Relaxed structures: PtAu5Ag4

Films of PtAu5Ag4 were cut with (110) or (101) faces. Each has the bulk's composition, and bare surfaces. Indices refer to the conventional cell of the ordered crystal (P4/mmm). On the tetragonal axes of the simpler crystal in which Ag and Pt aren't told apart, (110) is of the type {110} and (101) is of the type {501}. The in-plane lattice was held at the bulk's, and all atoms relaxed.

PtAu5Ag4 (P4/mmm), relaxed in PBEsol:
{"group": "P4/mmm", "cell": {"a": 2.84, "c": 20.583}, "sites": [["Ag", "2g", 0, 0, 0.1972], ["Ag", "2g", 0, 0, 0.3992], ["Au", "1d", 0.5, 0.5, 0.5], ["Au", "2h", 0.5, 0.5, 0.097], ["Au", "2h", 0.5, 0.5, 0.2982], ["Pt", "1a", 0, 0, 0]]}

The (110) surface of PtAu5Ag4 (P4/mmm), 8.1 Å film, relaxed in r2SCAN:
40
Lattice="20.8396 0 0 0 4.056 0 0 0 19.0594" pbc="T T F"
Ag 4.077 2.028 6.421
Ag 8.328 2.028 6.443
Ag 12.512 2.028 6.443
Ag 16.763 2.028 6.421
Au 1.939 0 6.513
Au 6.212 0 6.537
Au 10.42 0 6.544
Au 14.628 0 6.537
Au 18.901 0 6.513
Pt 0 2.028 6.72
Ag 4.129 0 8.471
Ag 8.317 0 8.499
Ag 12.522 0 8.499
Ag 16.711 0 8.471
Au 2.11 2.028 8.527
Au 6.222 2.028 8.507
Au 10.42 2.028 8.509
Au 14.617 2.028 8.507
Au 18.73 2.028 8.527
Pt 0 0 8.589
Au 2.11 0 10.532
Au 18.73 0 10.532
Pt 0 2.028 10.471
Au 6.222 0 10.552
Au 10.42 0 10.55
Au 14.617 0 10.552
Ag 4.129 2.028 10.588
Ag 8.317 2.028 10.56
Ag 12.522 2.028 10.56
Ag 16.711 2.028 10.588
Pt 0 0 12.339
Au 1.939 2.028 12.547
Au 6.212 2.028 12.523
Au 10.42 2.028 12.515
Au 14.628 2.028 12.523
Au 18.901 2.028 12.547
Ag 4.077 0 12.639
Ag 8.328 0 12.617
Ag 12.512 0 12.617
Ag 16.763 0 12.639

The (110) surface of PtAu5Ag4 (P4/mmm), 8.1 Å film, relaxed in PBEsol:
40
Lattice="20.5812 0 0 0 4.0164 0 0 0 19.0594" pbc="T T F"
Au 1.933 0 6.538
Au 18.648 0 6.538
Ag 4.044 2.008 6.459
Ag 8.225 2.008 6.479
Ag 12.357 2.008 6.479
Ag 16.537 2.008 6.459
Au 6.143 0 6.563
Au 10.291 0 6.569
Au 14.438 0 6.563
Pt 0 2.008 6.717
Ag 4.084 0 8.486
Ag 8.217 0 8.513
Ag 12.364 0 8.513
Ag 16.498 0 8.486
Au 2.079 2.008 8.533
Au 6.147 2.008 8.515
Au 10.291 2.008 8.516
Au 14.435 2.008 8.515
Au 18.503 2.008 8.533
Pt 0 0 8.583
Au 2.079 0 10.526
Au 6.147 0 10.544
Au 10.291 0 10.543
Au 14.435 0 10.544
Au 18.503 0 10.526
Pt 0 2.008 10.476
Ag 8.217 2.008 10.546
Ag 12.364 2.008 10.546
Ag 4.084 2.008 10.573
Ag 16.498 2.008 10.573
Pt 0 0 12.343
Au 1.933 2.008 12.521
Au 6.143 2.008 12.496
Au 10.291 2.008 12.491
Au 14.438 2.008 12.496
Au 18.648 2.008 12.521
Ag 4.044 0 12.601
Ag 8.225 0 12.58
Ag 12.357 0 12.58
Ag 16.537 0 12.601

The (101) surface of PtAu5Ag4 (P4/mmm), 11.3 Å film, relaxed in r2SCAN:
40
Lattice="21.0359 0 0 0 2.868 0 0 0 23.767" pbc="T T F"
Ag 12.355 0 6.578
Au 1.608 1.434 6.564
Ag 16.541 0 7.132
Au 5.897 1.434 7.15
Au 10.145 1.434 7.596
Pt 20.617 0 7.777
Ag 3.605 0 8.03
Au 14.285 1.434 8.09
Ag 7.881 0 8.604
Au 18.438 1.434 8.659
Ag 12.006 0 9.37
Au 1.419 1.434 9.409
Ag 16.148 0 9.894
Au 5.534 1.434 9.911
Pt 20.2 0 10.515
Au 9.678 1.434 10.46
Ag 3.273 0 11.021
Au 13.869 1.434 11.029
Ag 7.426 0 11.564
Au 18 1.434 11.56
Ag 11.573 0 12.203
Au 0.999 1.434 12.207
Ag 15.726 0 12.746
Au 5.131 1.434 12.738
Pt 19.835 0 13.252
Au 9.321 1.434 13.307
Ag 2.851 0 13.873
Au 13.466 1.434 13.856
Ag 6.994 0 14.397
Au 17.58 1.434 14.358
Au 0.562 1.434 15.108
Ag 11.118 0 15.163
Ag 15.394 0 15.737
Au 4.714 1.434 15.677
Pt 19.418 0 15.99
Au 8.854 1.434 16.171
Ag 2.458 0 16.635
Au 13.102 1.434 16.617
Ag 6.645 0 17.189
Au 17.391 1.434 17.203

The (101) surface of PtAu5Ag4 (P4/mmm), 11.3 Å film, relaxed in PBEsol:
40
Lattice="20.7762 0 0 0 2.8401 0 0 0 23.767" pbc="T T F"
Ag 12.205 0 6.646
Au 1.615 1.42 6.62
Ag 16.32 0 7.181
Au 5.842 1.42 7.188
Au 10.017 1.42 7.659
Pt 20.356 0 7.789
Ag 3.584 0 8.082
Au 14.099 1.42 8.164
Ag 7.779 0 8.657
Au 18.199 1.42 8.7
Ag 11.85 0 9.403
Au 1.405 1.42 9.418
Ag 15.945 0 9.922
Au 5.468 1.42 9.921
Pt 19.954 0 10.516
Au 9.562 1.42 10.481
Ag 3.237 0 11.024
Au 13.694 1.42 11.047
Ag 7.332 0 11.565
Au 17.776 1.42 11.572
Ag 11.432 0 12.202
Au 0.989 1.42 12.195
Ag 15.528 0 12.743
Au 5.071 1.42 12.72
Pt 19.587 0 13.251
Au 9.203 1.42 13.286
Ag 2.82 0 13.845
Au 13.296 1.42 13.846
Au 17.36 1.42 14.349
Ag 6.915 0 14.364
Ag 10.986 0 15.11
Au 0.566 1.42 15.067
Au 4.666 1.42 15.603
Ag 15.181 0 15.685
Pt 19.185 0 15.978
Au 8.748 1.42 16.108
Ag 2.445 0 16.586
Au 12.923 1.42 16.579
Ag 6.56 0 17.121
Au 17.15 1.42 17.147
